Relaxed structures: KLaTi2O6

The amount of F in KLaTi2O6 was varied, by putting it in place of one O atom (site 2 of 3) in cells of 20 and 10 atoms. In each cell the atoms and the lattice relaxed.

F substituting for O (site 2 of 3) in KLaTi2O6 (Amm2), 8.33% F, spin-polarized, relaxed in PBEsol (GPAW):
{"group": "Imm2", "cell": {"a": 5.512, "b": 15.745, "c": 5.512}, "sites": [["F", "2a", 0, 0, 0.5057], ["K", "4d", 0, 0.25, 0.0058], ["La", "2a", 0, 0, 0.0058], ["La", "2b", 0, 0.5, 0.0058], ["O", "2b", 0, 0.5, 0.5058], ["O", "4d", 0, 0.2521, 0.5058], ["O", "8e", 0.2468, 0.1112, 0.7525], ["O", "8e", 0.2468, 0.1112, 0.259], ["Ti", "4d", 0, 0.1361, 0.5058], ["Ti", "4d", 0, 0.3766, 0.5059]]}
